Relaxed structures: TaWS3Se

One point defect at a time was put into TaWS3Se: S vacancy (site 2 of 6); H interstitial. The perfect cell has 24 atoms. Its lattice was held, and the atoms relaxed.

TaWS3Se (Pm), relaxed in r2SCAN+D3(BJ):
{"group": "Pm", "cell": {"a": 5.696, "b": 3.281, "c": 12.403, "beta": 90.04}, "sites": [["S", "1a", 0.1615, 0, 0.1219], ["S", "1a", 0.1623, 0, 0.3716], ["S", "1a", 0.8378, 0, 0.8821], ["S", "1b", 0.3302, 0.5, 0.8785], ["S", "1b", 0.6702, 0.5, 0.3694], ["S", "1b", 0.6702, 0.5, 0.1244], ["Se", "1a", 0.8362, 0, 0.619], ["Se", "1b", 0.3312, 0.5, 0.6225], ["Ta", "1b", 0.3286, 0.5, 0.2467], ["Ta", "1b", 0.6738, 0.5, 0.7591], ["W", "1a", 0.1626, 0, 0.7578], ["W", "1a", 0.8353, 0, 0.247]]}

TaWS3Se (Pm), relaxed in rVV10:
{"group": "Pm", "cell": {"a": 5.775, "b": 3.327, "c": 12.496, "beta": 90.05}, "sites": [["S", "1a", 0.1621, 0, 0.1211], ["S", "1a", 0.1631, 0, 0.3724], ["S", "1a", 0.8375, 0, 0.883], ["S", "1b", 0.3294, 0.5, 0.8801], ["S", "1b", 0.6706, 0.5, 0.3705], ["S", "1b", 0.6707, 0.5, 0.1232], ["Se", "1a", 0.8355, 0, 0.6178], ["Se", "1b", 0.3307, 0.5, 0.6206], ["Ta", "1b", 0.3299, 0.5, 0.2467], ["Ta", "1b", 0.6716, 0.5, 0.7596], ["W", "1a", 0.1634, 0, 0.758], ["W", "1a", 0.8354, 0, 0.247]]}

A neutral S vacancy (site 2 of 6) in TaWS3Se (Pm), 24-atom cell, relaxed in r2SCAN+D3(BJ):
23
Lattice="0 -6.5628 0 5.6963 -3.2814 -0.0019 -0.0048 3.2814 12.4034" pbc="T T T"
S 3.829 -8.24 1.512
S 3.829 -4.885 1.512
S 0.921 -3.281 1.494
W 4.725 -6.563 3
Ta 1.804 -5.039 2.977
W 4.884 -3.281 2.991
Ta 1.804 -1.524 2.977
Se 3.789 -4.886 4.649
Se 3.789 -1.677 4.649
Se 0.95 -3.281 4.666
Se 0.935 0 4.83
S 4.769 -6.563 7.789
S 1.878 -4.922 7.823
S 4.771 -3.281 7.797
S 1.878 -1.641 7.823
Ta 3.824 -4.925 9.343
W 0.932 -3.281 9.338
Ta 3.824 -1.638 9.343
W 0.937 0 9.343
S 4.774 -3.281 10.893
S 1.876 -1.644 10.862
S 4.775 0 10.893
S 1.876 1.644 10.862

A neutral S vacancy (site 2 of 6) in TaWS3Se (Pm), 24-atom cell, relaxed in rVV10:
23
Lattice="0 -6.6546 0 5.7749 -3.3273 -0.0022 -0.0055 3.3273 12.4956" pbc="T T T"
S 3.879 -8.356 1.503
S 3.879 -4.953 1.503
S 0.937 -3.327 1.487
W 4.79 -6.655 3.011
Ta 1.828 -5.113 2.986
W 4.953 -3.327 3.003
Ta 1.828 -1.541 2.986
Se 3.841 -4.957 4.695
Se 0.963 -3.327 4.711
Se 3.841 -1.698 4.695
Se 0.948 0 4.886
S 4.834 -6.655 7.84
S 4.835 -3.327 7.847
S 1.905 -4.991 7.871
S 1.905 -1.664 7.871
Ta 3.873 -4.992 9.417
W 0.948 -3.327 9.412
Ta 3.873 -1.662 9.417
W 0.951 0 9.416
S 4.839 -3.327 10.989
S 1.903 -1.667 10.961
S 4.84 0 10.987
S 1.903 1.667 10.961

A neutral H interstitial in TaWS3Se (Pm), 24-atom cell, relaxed in r2SCAN+D3(BJ):
25
Lattice="0 -6.5628 0 5.6963 -3.2814 -0.0019 -0.0048 3.2814 12.4034" pbc="T T T"
S 3.861 -8.136 1.507
S 0.968 -6.497 1.472
S 3.861 -4.858 1.507
S 0.968 -3.216 1.463
W 4.816 -6.497 3.007
Ta 1.905 -4.851 2.991
W 4.809 -3.216 3.008
Ta 1.905 -1.58 2.991
Se 3.853 -4.859 4.684
Se 0.977 -3.216 4.729
Se 3.853 -1.573 4.684
Se 0.977 0.066 4.724
S 4.823 -6.497 7.778
S 1.897 -4.827 7.792
S 4.816 -3.216 7.779
S 1.897 -1.604 7.792
Ta 3.849 -4.845 9.339
W 0.972 -3.216 9.337
Ta 3.849 -1.586 9.339
W 0.984 0.066 9.337
H 2.832 0.066 9.338
S 4.82 -3.216 10.897
S 1.896 -1.604 10.883
S 4.826 0.066 10.898
S 1.896 1.736 10.883

A neutral H interstitial in TaWS3Se (Pm), 24-atom cell, relaxed in rVV10:
25
Lattice="0 -6.6546 0 5.7749 -3.3273 -0.0022 -0.0055 3.3273 12.4956" pbc="T T T"
S 3.915 -8.252 1.498
S 0.98 -6.588 1.467
S 3.915 -4.924 1.498
S 0.981 -3.261 1.462
W 4.873 -6.588 3.024
Ta 1.939 -4.923 3.007
W 4.871 -3.261 3.026
Ta 1.939 -1.599 3.007
Se 3.905 -4.926 4.742
Se 3.905 -1.596 4.742
Se 0.991 -3.261 4.775
Se 0.992 0.067 4.775
S 4.889 -6.588 7.824
S 1.922 -4.893 7.838
S 4.881 -3.261 7.828
S 1.922 -1.629 7.838
Ta 3.901 -4.914 9.41
W 0.984 -3.261 9.408
Ta 3.901 -1.608 9.41
W 0.997 0.067 9.408
H 2.872 0.067 9.409
S 4.885 -3.261 10.99
S 1.922 -1.629 10.979
S 4.892 0.067 10.993
S 1.922 1.762 10.979
